Tetragonal RhAg5 from first principles

This crystal was modelled from RhCu5 (P4/mmm) by replacing Cu by Ag.

r2SCAN: meta-GGA DFT (our DFT code), gave the structure
HSE06: hybrid DFT (our DFT code), relaxed for itself
PBEsol: plane-wave DFT (our DFT code), relaxed for itself
SevenNet-l3i5: machine-learned potential, relaxed for itself

Computing times, on virtual CPUs of a shared AMD EPYC server
Method | k-points | One run
r2SCAN (our DFT code) | 14×14×4 | 2.3 min on 1 CPU
r2SCAN (VASP) | 14×14×4 | not given
PBEsol (our DFT code) | 14×14×4 | 72 s on 1 CPU
r2SCAN+SOC (VASP) | 14×14×4 | not given
TM (VASP) | 14×14×4 | not given
r2SCAN+rVV10 (our DFT code) | 14×14×4 | 40 s on 2 CPUs
HSEsol (our DFT code) | 11×11×3 | 74 s on 8 CPUs
HSE06 (our DFT code) | 11×11×3 | 55 s on 8 CPUs
SevenNet-l3i5 | n/a | under 1 s on 1 CPU
PBEsol+DMFT (w2dynamics) | 16×16×4 | not given
One run is the wall time to compute the 6-atom cell from scratch, at fixed geometry with those k-points, plus any analysis of its bands, orbitals and charges, which differs between methods. DMFT's k-points and times are for primitive cells, which can have fewer atoms, and one run covers its bands and all the iterations of its loop.

r2SCAN tends to overstate a metal's moments. HSE06 tends to make a metal's bands too wide and its moments too large, so a GGA is often nearer to measurement. The density of states is a broadened average over interpolated bands, and can be 20% or more from the value at the Fermi level itself. Bulk RhAg5 was computed with parallel spins. At its relaxed geometry under PBEsol, one antiparallel start ends within 15 meV per magnetic atom, so the true order is left open. That test may not hold for r2SCAN, which finds much larger moments.

The crystal is tetragonal (P4/mmm). Its primitive cell in fractional coordinates:
a, b, c = 2.831, 2.831, 12.45 Å; α, β, γ = 90°, 90°, 90°
Ag 0.5 0.5 0.5
Ag 0 0 0.3298
Ag 0 0 0.6702
Ag 0.5 0.5 0.1601
Ag 0.5 0.5 0.8399
Rh 0 0 0

At 0 K, r2SCAN finds no imaginary vibration at the zone centre. In r2SCAN it is unstable against its elements.

Formation energy (eV/atom): r2SCAN gives 0.111, HSE06 gives 0.098, PBEsol gives 0.122, SevenNet-l3i5 gives 0.133
Spin moment per atom (μB): r2SCAN gives 0.14, HSE06 gives 0.20, PBEsol gives 0.08
Volume per atom (Å³): r2SCAN gives 16.64, HSE06 gives 17.05, PBEsol gives 16.06, SevenNet-l3i5 gives 17.30
Bulk modulus (GPa): PBEsol gives 137, SevenNet-l3i5 gives 121
Density of states at E_F (states/eV per atom): r2SCAN gives 0.56, HSE06 gives 0.32, PBEsol gives 0.70
Shear modulus (GPa): PBEsol gives 43, SevenNet-l3i5 gives 30
Debye temperature from elasticity (K): PBEsol gives 261, SevenNet-l3i5 gives 222

It has no band gap in r2SCAN. It has none in HSEsol or HSE06 either. Dynamical mean-field theory (PBEsol+DMFT in w2dynamics; U = 4.5 eV and J = 0.67 eV on Rh d) describes the paramagnet at 600 K. Such results depend on U and J. The paramagnet is a Fermi liquid. It has a mass enhancement of 1.4 and no large unscreened d moment.